Relaxed structures: LaPo

In LaPo, a fraction x of the Po atoms was replaced by Te. Every composition used one cell of 8 atoms with 4 of these sites, and the atoms and the lattice relaxed.

LaPo (Fm-3m), relaxed in TM (VASP):
{"group": "Fm-3m", "cell": {"a": 6.574}, "sites": [["La", "4b", 0, 0, 0.5], ["Po", "4a", 0, 0, 0]]}

LaPo (Fm-3m), relaxed in HSEsol (our DFT code):
{"group": "Fm-3m", "cell": {"a": 6.545}, "sites": [["La", "4b", 0, 0, 0.5], ["Po", "4a", 0, 0, 0]]}

La2PoTe (P4/mmm), relaxed in TM (VASP):
{"group": "P4/mmm", "cell": {"a": 4.597, "c": 6.502}, "sites": [["La", "1b", 0, 0, 0.5], ["La", "1c", 0.5, 0.5, 0], ["Po", "1d", 0.5, 0.5, 0.5], ["Te", "1a", 0, 0, 0]]}

La2PoTe (P4/mmm), relaxed in HSEsol (our DFT code):
{"group": "P4/mmm", "cell": {"a": 4.576, "c": 6.472}, "sites": [["La", "1b", 0, 0, 0.5], ["La", "1c", 0.5, 0.5, 0], ["Po", "1d", 0.5, 0.5, 0.5], ["Te", "1a", 0, 0, 0]]}

LaTe (Fm-3m), relaxed in TM (VASP):
{"group": "Fm-3m", "cell": {"a": 6.427}, "sites": [["La", "4b", 0, 0, 0.5], ["Te", "4a", 0, 0, 0]]}
